Relaxed structures: Cs3KAu2P2

In Cs3KAu2P2, a fraction x of the K atoms was replaced by Rb. Every composition used one cell of 16 atoms with 2 of these sites, and the atoms and the lattice relaxed.

Cs3KAu2P2 (Pm), relaxed in HSE06:
{"group": "Pm", "cell": {"a": 6.485, "b": 6.664, "c": 6.712, "beta": 109.28}, "sites": [["Au", "2c", 0.4687, 0.2497, 0.8116], ["Cs", "1a", 0.0118, 0, 0.9935], ["Cs", "1a", 0.66, 0, 0.3288], ["Cs", "1b", 0.9321, 0.5, 0.6444], ["K", "1b", 0.2845, 0.5, 0.3191], ["P", "1a", 0.2523, 0, 0.5768], ["P", "1b", 0.6673, 0.5, 0.0579]]}

Cs3KAu2P2 (Pm), relaxed in PBEsol:
{"group": "Pm", "cell": {"a": 6.373, "b": 6.401, "c": 6.643, "beta": 108.86}, "sites": [["Au", "2c", 0.4704, 0.2484, 0.8116], ["Cs", "1a", 0.0113, 0, 0.9926], ["Cs", "1a", 0.6586, 0, 0.3275], ["Cs", "1b", 0.9323, 0.5, 0.645], ["K", "1b", 0.2841, 0.5, 0.3217], ["P", "1a", 0.2435, 0, 0.5693], ["P", "1b", 0.6747, 0.5, 0.0644]]}

Cs6RbKAu4P4 (Cm), relaxed in r2SCAN:
{"group": "Cm", "cell": {"a": 12.913, "b": 13.257, "c": 7.61, "beta": 123.31}, "sites": [["Au", "4b", 0.4205, 0.377, 0.8144], ["Au", "4b", 0.4218, 0.1273, 0.8104], ["Cs", "2a", 0.1065, 0.5, 0.6462], ["Cs", "2a", 0.1091, 0, 0.6486], ["Cs", "4b", 0.0829, 0.2513, 0.3251], ["Cs", "4b", 0.2397, 0.2532, 0.9902], ["K", "2a", 0.2748, 0.5, 0.3289], ["P", "2a", 0.4387, 0.5, 0.0622], ["P", "2a", 0.4496, 0, 0.0567], ["P", "4b", 0.4115, 0.254, 0.5757], ["Rb", "2a", 0.2669, 0, 0.3132]]}

Cs3RbAu2P2 (Pm), relaxed in HSE06:
{"group": "Pm", "cell": {"a": 6.544, "b": 6.725, "c": 6.728, "beta": 109.54}, "sites": [["Au", "2c", 0.4688, 0.2499, 0.8148], ["Cs", "1a", 0.0051, 0, 0.9937], ["Cs", "1a", 0.6571, 0, 0.3321], ["Cs", "1b", 0.9355, 0.5, 0.6429], ["P", "1a", 0.2517, 0, 0.5846], ["P", "1b", 0.6765, 0.5, 0.0516], ["Rb", "1b", 0.2818, 0.5, 0.3092]]}

Cs3RbAu2P2 (Pm), relaxed in PBEsol:
{"group": "Pm", "cell": {"a": 6.449, "b": 6.452, "c": 6.632, "beta": 109.07}, "sites": [["Au", "2c", 0.4695, 0.2491, 0.8148], ["Cs", "1a", 0.0031, 0, 0.9936], ["Cs", "1a", 0.655, 0, 0.3321], ["Cs", "1b", 0.9372, 0.5, 0.6428], ["P", "1a", 0.2419, 0, 0.5774], ["P", "1b", 0.6852, 0.5, 0.0585], ["Rb", "1b", 0.2839, 0.5, 0.3099]]}
